Relaxed structures: CaCuAs

One point defect at a time was put into CaCuAs: As-on-Cu antisite; Cu-on-As antisite. The perfect cell has 30 atoms. Its lattice was held, and the atoms relaxed.

A neutral As-on-Cu antisite in CaCuAs (I41md), 30-atom cell, relaxed in r2SCAN:
30
Lattice="-4.1096 -8.2192 0 -8.2192 4.1096 0 6.1644 2.0548 -7.1504" pbc="T T T"
Ca -2.055 2.055 -7.133
As -0.02 -0.016 -5.959
As 4.129 0.016 -5.959
As -4.101 -0.02 -5.936
As -0.009 4.13 -5.936
As 0 -4.11 -5.813
Cu -4.135 2.052 -4.828
Cu 0.025 2.057 -4.828
Cu 0 -6.198 -4.743
Cu -4.11 -2.055 -4.747
Cu 0 -2.021 -4.743
Ca -2.034 -4.066 -3.554
Ca -6.185 -0.043 -3.554
Ca 2.055 0 -3.627
Ca -6.154 -4.127 -3.53
Ca -2.065 0.017 -3.53
As -3.865 -6.151 -2.503
As -4.354 2.042 -2.503
As -8.188 -2.074 -2.366
As -4.11 -2.055 -2.369
As -0.031 -2.036 -2.366
As -6.164 -6.164 -1.188
Cu -6.152 -2.078 -1.177
Cu -2.068 -2.032 -1.177
Cu -10.203 -2.069 -1.138
Cu -6.236 2.069 -1.138
Ca -8.207 -4.11 -0.019
Ca -4.112 -4.095 -0.018
Ca -4.107 -0.014 -0.018
Ca -0.012 0 -0.019

A neutral As-on-Cu antisite in CaCuAs (I41md), 30-atom cell, relaxed in PBEsol:
30
Lattice="-4.071 -8.1419 0 -8.1419 4.071 0 6.1064 2.0355 -7.102" pbc="T T T"
Ca -2.035 2.035 -7.087
As -4.059 -0.022 -5.894
As -0.023 -0.015 -5.922
As 4.094 0.015 -5.922
As -0.012 4.093 -5.894
As 0 -4.071 -5.774
Cu -4.099 2.034 -4.798
Cu 0.028 2.037 -4.798
Cu -0.003 -6.141 -4.708
Cu -4.071 -2.035 -4.707
Cu 0.003 -2.001 -4.708
Ca 2.035 0 -3.604
Ca -6.099 -4.085 -3.516
Ca -2.015 -4.028 -3.534
Ca -6.127 -0.043 -3.534
Ca -2.043 0.014 -3.516
As -3.847 -6.091 -2.488
As -4.294 2.02 -2.488
As -8.122 -2.056 -2.351
As -4.071 -2.035 -2.351
As -0.02 -2.015 -2.351
As -6.106 -6.106 -1.183
Cu -6.098 -2.064 -1.17
Cu -2.043 -2.007 -1.17
Cu -10.12 -2.053 -1.129
Cu -6.164 2.053 -1.129
Ca -8.132 -4.074 -0.007
Ca -4.072 -4.057 -0.011
Ca -4.07 -0.014 -0.011
Ca -0.01 0.003 -0.007

A neutral Cu-on-As antisite in CaCuAs (I41md), 30-atom cell, relaxed in r2SCAN:
30
Lattice="-4.1096 -8.2192 0 -8.2192 4.1096 0 6.1644 2.0548 -7.1504" pbc="T T T"
Ca -6.164 -2.055 -7.142
As -4.014 -0.007 -5.954
Cu 0 0 -5.983
As 4.014 0.007 -5.954
As 0.032 -4.104 -5.947
As -0.032 4.104 -5.947
Cu -0.03 -6.168 -4.752
Cu -4.079 -2.051 -4.752
Cu -0.003 -2.075 -4.752
Cu -4.11 2.055 -4.776
Cu 0.003 2.075 -4.752
Ca -6.186 -4.11 -3.563
Ca -2.055 -4.11 -3.566
Ca -6.143 0.001 -3.563
Ca -2.047 -0.001 -3.549
Ca 2.047 0.001 -3.549
As -4.113 -6.179 -2.381
As -4.093 -2.065 -2.364
As -8.236 -2.044 -2.364
As 0.004 -2.04 -2.381
As -4.11 2.055 -2.38
Cu -6.164 -6.181 -1.192
Cu -10.29 -2.062 -1.184
Cu -6.164 -2.055 -1.227
Cu -2.039 -2.047 -1.184
Cu -6.165 2.072 -1.192
Ca -8.199 -4.142 -0.014
Ca -4.117 -4.122 -0.019
Ca -8.212 0.013 -0.019
Ca -4.129 0.033 -0.014

A neutral Cu-on-As antisite in CaCuAs (I41md), 30-atom cell, relaxed in PBEsol:
30
Lattice="-4.071 -8.1419 0 -8.1419 4.071 0 6.1064 2.0355 -7.102" pbc="T T T"
Ca -6.106 -2.035 -7.095
As 0.031 -4.062 -5.913
As -3.981 -0.01 -5.914
Cu 0 0 -5.939
As 3.981 0.01 -5.914
As -0.031 4.062 -5.913
Cu -0.024 -6.105 -4.719
Cu -0.002 -2.062 -4.712
Cu -4.046 -2.037 -4.719
Cu -4.071 2.035 -4.744
Cu 0.002 2.062 -4.712
Ca -6.128 -4.072 -3.54
Ca -2.035 -4.071 -3.536
Ca -6.085 0.002 -3.54
Ca -2.034 0 -3.526
Ca 2.034 0 -3.526
As -4.076 -6.123 -2.367
As 0.005 -2.019 -2.367
As -4.071 2.035 -2.369
As -8.16 -2.025 -2.348
As -4.052 -2.046 -2.348
Cu -6.109 -6.126 -1.184
Cu -10.196 -2.046 -1.174
Cu -6.106 -2.035 -1.225
Cu -2.017 -2.025 -1.174
Cu -6.104 2.055 -1.184
Ca -8.122 -4.1 -0.014
Ca -4.076 -4.08 -0.015
Ca -8.137 0.009 -0.015
Ca -4.091 0.029 -0.014
